Relaxed structures: Sc2InGaO6

Biaxial strain was applied to Sc2InGaO6 in the (0001) plane. Positive strain is tensile. The atoms and the rest of the lattice relaxed, so that the only stress is the imposed one.

Sc2InGaO6 (R3), -1.2% biaxial strain in the (0001) plane, relaxed in PBEsol (VASP):
{"group": "R3", "cell": {"a": 5.225, "c": 14.321}, "sites": [["Ga", "3a", 0, 0, 0.3524], ["In", "3a", 0, 0, 0.8585], ["O", "9b", 0.0103, 0.7162, 0.2522], ["O", "9b", 0.0284, 0.3467, 0.4142], ["Sc", "3a", 0, 0, 0.1428], ["Sc", "3a", 0, 0, 0.6472]]}

Sc2InGaO6 (R3), -2.4% biaxial strain in the (0001) plane, relaxed in PBEsol (VASP):
{"group": "R3", "cell": {"a": 5.162, "c": 14.494}, "sites": [["Ga", "3a", 0, 0, 0.3514], ["In", "3a", 0, 0, 0.8574], ["O", "9b", 0.0109, 0.7158, 0.2523], ["O", "9b", 0.0276, 0.3458, 0.4142], ["Sc", "3a", 0, 0, 0.1434], ["Sc", "3a", 0, 0, 0.6483]]}

Sc2InGaO6 (R3), -3.6% biaxial strain in the (0001) plane, relaxed in PBEsol (VASP):
{"group": "R3", "cell": {"a": 5.098, "c": 14.671}, "sites": [["Ga", "3a", 0, 0, 0.6496], ["In", "3a", 0, 0, 0.1437], ["O", "9b", 0.0115, 0.3599, 0.9191], ["O", "9b", 0.0486, 0.6782, 0.4143], ["Sc", "3a", 0, 0, 0.3506], ["Sc", "3a", 0, 0, 0.8559]]}

Sc2InGaO6 (R3), -3.6% biaxial strain in the (0001) plane, other dimensions held, relaxed in PBEsol (VASP):
{"group": "R3", "cell": {"a": 5.098, "c": 14.153}, "sites": [["Ga", "3a", 0, 0, 0.6485], ["In", "3a", 0, 0, 0.1419], ["O", "9b", 0.0121, 0.3623, 0.9187], ["O", "9b", 0.0501, 0.6777, 0.4144], ["Sc", "3a", 0, 0, 0.3524], ["Sc", "3a", 0, 0, 0.8578]]}
